Relaxed structures: Cd4PTe2Br

In Cd4PTe2Br, every Cd atom was replaced by Mg, Zn or Hg. Each began in the structure of Cd4PTe2Br, and the atoms and the lattice relaxed within its symmetry.

Hg4PTe2Br (Pmm2), held on the lattice of Cd4PTe2Br, relaxed in PBE (Quantum ESPRESSO):
{"group": "Pmm2", "cell": {"a": 4.557, "b": 9.356, "c": 6.393}, "sites": [["Br", "1d", 0.5, 0.5, 0.0052], ["Hg", "1a", 0, 0, 0.1811], ["Hg", "1b", 0, 0.5, 0.2996], ["Hg", "2h", 0.5, 0.1959, 0.755], ["P", "1c", 0.5, 0, 0.0175], ["Te", "2g", 0, 0.2375, 0.4933]]}
